Relaxed structures: Ge2SbAsTe5

Biaxial strain was applied to Ge2SbAsTe5 in the (0001) plane. Positive strain is tensile. Indices refer to the conventional cell of the ordered crystal (P3m1). The atoms and the rest of the lattice relaxed, so that the only stress is the imposed one.

Ge2SbAsTe5 (P3m1), -1% biaxial strain in the (0001) plane, relaxed in rev-vdW-DF2 (VASP):
{"group": "P3m1", "cell": {"a": 4.17, "c": 17.072}, "sites": [["As", "1a", 0, 0, 0.8167], ["Ge", "1b", "1/3", "2/3", 0.4017], ["Ge", "1c", "2/3", "1/3", 0.6084], ["Sb", "1a", 0, 0, 0.1792], ["Te", "1a", 0, 0, 0.5038], ["Te", "1b", "1/3", "2/3", 0.0748], ["Te", "1b", "1/3", "2/3", 0.7083], ["Te", "1c", "2/3", "1/3", 0.3002], ["Te", "1c", "2/3", "1/3", 0.9068]]}

Ge2SbAsTe5 (P3m1), -0.5% biaxial strain in the (0001) plane, relaxed in rev-vdW-DF2 (VASP):
{"group": "P3m1", "cell": {"a": 4.191, "c": 16.979}, "sites": [["As", "1a", 0, 0, 0.8172], ["Ge", "1b", "1/3", "2/3", 0.4016], ["Ge", "1c", "2/3", "1/3", 0.6086], ["Sb", "1a", 0, 0, 0.1788], ["Te", "1a", 0, 0, 0.5038], ["Te", "1b", "1/3", "2/3", 0.0743], ["Te", "1b", "1/3", "2/3", 0.7086], ["Te", "1c", "2/3", "1/3", 0.2998], ["Te", "1c", "2/3", "1/3", 0.9073]]}

Ge2SbAsTe5 (P3m1), +0.5% biaxial strain in the (0001) plane, relaxed in rev-vdW-DF2 (VASP):
{"group": "P3m1", "cell": {"a": 4.233, "c": 16.81}, "sites": [["As", "1a", 0, 0, 0.818], ["Ge", "1b", "1/3", "2/3", 0.4015], ["Ge", "1c", "2/3", "1/3", 0.6089], ["Sb", "1a", 0, 0, 0.1781], ["Te", "1a", 0, 0, 0.5037], ["Te", "1b", "1/3", "2/3", 0.0736], ["Te", "1b", "1/3", "2/3", 0.7091], ["Te", "1c", "2/3", "1/3", 0.2992], ["Te", "1c", "2/3", "1/3", 0.908]]}

Ge2SbAsTe5 (P3m1), +1% biaxial strain in the (0001) plane, relaxed in rev-vdW-DF2 (VASP):
{"group": "P3m1", "cell": {"a": 4.254, "c": 16.723}, "sites": [["As", "1a", 0, 0, 0.8185], ["Ge", "1b", "1/3", "2/3", 0.4014], ["Ge", "1c", "2/3", "1/3", 0.6091], ["Sb", "1a", 0, 0, 0.1777], ["Te", "1a", 0, 0, 0.5036], ["Te", "1b", "1/3", "2/3", 0.073], ["Te", "1b", "1/3", "2/3", 0.7094], ["Te", "1c", "2/3", "1/3", 0.2988], ["Te", "1c", "2/3", "1/3", 0.9085]]}

Ge2SbAsTe5 (P3m1), +1% biaxial strain in the (0001) plane, other dimensions held, relaxed in rev-vdW-DF2 (VASP):
{"group": "P3m1", "cell": {"a": 4.254, "c": 16.899}, "sites": [["As", "1a", 0, 0, 0.817], ["Ge", "1b", "1/3", "2/3", 0.4016], ["Ge", "1c", "2/3", "1/3", 0.6086], ["Sb", "1a", 0, 0, 0.1792], ["Te", "1a", 0, 0, 0.5036], ["Te", "1b", "1/3", "2/3", 0.0756], ["Te", "1b", "1/3", "2/3", 0.7084], ["Te", "1c", "2/3", "1/3", 0.2998], ["Te", "1c", "2/3", "1/3", 0.9062]]}
